Relaxed structures: PbAl2SnO6

One point defect at a time was put into PbAl2SnO6: Al vacancy (site 2 of 2); Sn vacancy. The perfect cell has 40 atoms. Its lattice was held, and the atoms relaxed.

A neutral Al vacancy (site 2 of 2) in PbAl2SnO6 (R3), 40-atom cell, spin-polarized, relaxed in PBE (VASP):
39
Lattice="0 6.1369 4.6137 -5.3147 3.0684 -4.6137 -5.3147 -3.0684 4.6137" pbc="T T T"
Sn -7.909 1.587 -2.229
Sn -2.702 1.566 -2.186
Sn -5.337 6.074 -2.205
Al -5.325 3.056 -1.635
O -6.453 1.865 -0.745
O -3.723 2.705 -0.693
O -5.924 4.63 -0.676
Al -7.91 1.5 0.69
Al -2.672 1.571 0.704
Al -5.325 6.141 0.741
O -6.973 0.151 1.647
O -7.238 2.992 1.574
O -1.945 3.107 1.612
O -7.042 5.967 1.592
O -1.619 0.243 1.711
O -9.632 1.323 1.744
O -4.266 1.407 1.67
O -4.431 4.807 1.747
O -4.687 7.683 1.732
Sn -5.318 3.048 2.454
Al -5.263 -0.032 2.932
Al -2.624 4.671 2.984
Al -8.099 4.597 3.086
O -5.563 1.489 3.826
O -3.706 3.457 3.803
O -6.589 4.011 3.813
O -6.537 -1.042 3.896
O -1.095 4.081 3.888
O -8.287 6.243 3.922
O -3.628 -0.366 4.038
O -9.26 3.403 4.043
O -2.999 6.248 4.039
Pb -5.316 5.856 4.435
Pb -7.686 1.686 4.474
Pb -2.852 1.624 4.586
O -4.119 1.52 6.424
O -7.233 2.838 6.413
O -4.537 4.809 6.463
Pb -5.356 3.101 8.864

A neutral Sn vacancy in PbAl2SnO6 (R3), 40-atom cell, relaxed in PBE (VASP):
39
Lattice="0 6.1369 4.6137 -5.3147 3.0684 -4.6137 -5.3147 -3.0684 4.6137" pbc="T T T"
Sn -2.651 1.551 -2.261
Sn -5.313 6.173 -2.205
Al -5.303 3.105 -1.685
O -6.405 1.868 -0.692
O -3.704 2.729 -0.698
O -5.594 4.688 -0.656
Pb -5.389 0.043 0.019
Pb -2.669 4.565 -0.007
Al -2.697 1.436 0.787
Al -8.079 1.698 0.848
Al -5.219 6.063 0.794
O -7.057 0.279 1.644
O -1.661 0.126 1.745
O -4.312 1.055 1.676
O -9.726 1.324 1.708
O -2.051 2.986 1.664
O -7.587 3.177 1.713
O -4.048 4.926 1.679
O -6.848 5.926 1.689
O -4.623 7.708 1.71
Sn -7.998 7.599 2.384
Al -7.74 4.514 2.934
Al -5.3 0.085 3.057
Al -2.864 4.525 3.089
O -1.169 4.079 3.844
O -8.265 6.104 3.787
O -6.589 -1.083 3.873
O -3.188 6.261 3.946
O -3.762 -0.595 3.982
O -9.052 3.397 3.971
O -5.903 1.567 4.063
O -6.308 4.341 4.085
O -3.816 3.559 4.224
Pb -2.634 1.57 4.37
Al -5.315 3.094 5.177
O -4.458 1.764 6.319
O -6.955 2.952 6.259
O -4.734 4.612 6.393
Pb -5.27 3.048 8.768
